Relaxed structures: LaPO4

In LaPO4, one O atom in 24 was replaced by N, F or Cl. All runs used one cell of 36 atoms, in which the atoms and the lattice relaxed.

N substituting for O in LaPO4 (I41/amd), 1 in 24, spin-polarized, relaxed in PBE:
36
Lattice="0 7.3366 -0.012 7.3054 0 0 -3.6527 -3.6526 -9.5177" pbc="T T T"
O -1.239 3.744 -8.907
O 1.239 3.744 -8.907
O -1.235 -0.001 -8.573
O 1.235 -0.001 -8.573
P 0 3.735 -7.961
La 3.653 0.006 -7.94
O 3.653 -2.431 -7.3
O 3.653 2.442 -7.329
O 0 -2.381 -6.979
N 0 2.405 -7.002
P 3.653 3.668 -6.363
La 0 -0.007 -6.335
O 2.423 0.006 -5.722
O 4.882 0.006 -5.722
O 2.42 3.657 -5.404
O 4.885 3.657 -5.404
P 3.653 0.001 -4.763
La 0 3.678 -4.755
O 0 -1.231 -4.112
O 0 1.238 -4.111
O 3.653 -1.233 -3.806
O 3.653 1.231 -3.799
P 0 0.004 -3.163
La 3.653 3.667 -3.175
O 1.233 3.669 -2.545
O 6.073 3.669 -2.545
O 1.232 0 -2.2
O 6.074 0 -2.2
La 3.653 0.001 -1.605
P 0 3.668 -1.586
O 3.653 2.442 -0.98
O 3.653 4.907 -0.962
O 0 2.434 -0.63
O 0 4.9 -0.627
La 0 0.001 -0.003
P 3.653 3.668 -0.007

Cl substituting for O in LaPO4 (I41/amd), 1 in 24, spin-polarized, relaxed in PBE:
36
Lattice="0.1471 7.4827 -0.1205 7.3289 0.1433 0.0744 -3.8347 -3.6579 -9.5578" pbc="T T T"
La 3.392 -3.448 -9.483
O -1.545 -3.192 -9.122
O 0.942 -3.334 -9.05
O 1.095 -0.088 -8.662
O -1.356 0.14 -8.591
P -0.193 4.014 -8.269
La 3.509 0.275 -7.93
O 3.798 2.769 -7.366
O 3.589 -2.262 -7.233
O -0.259 -2.497 -6.922
Cl 0.965 2.206 -6.92
P 3.783 3.994 -6.389
La -0.162 -0.195 -6.331
O 2.343 -0.053 -5.696
O 4.791 0.163 -5.741
O 5.024 3.932 -5.426
O 2.577 4.024 -5.384
P 3.571 0.092 -4.764
La 0.085 3.753 -4.752
O -0.103 1.211 -4.164
O -0.123 -1.27 -4.092
O 3.523 1.37 -3.859
O 3.678 -1.104 -3.759
P -0.098 0.008 -3.18
La 3.733 3.918 -3.188
O 1.267 3.824 -2.589
O 6.149 3.901 -2.526
O 1.131 0 -2.221
O 6.007 0.183 -2.137
La 3.571 0.21 -1.672
P 0.038 3.792 -1.612
O 3.606 2.637 -1.089
O 3.74 5.087 -0.909
O 0.063 2.56 -0.662
O 0.005 5.033 -0.666
P 3.694 3.795 -0.027
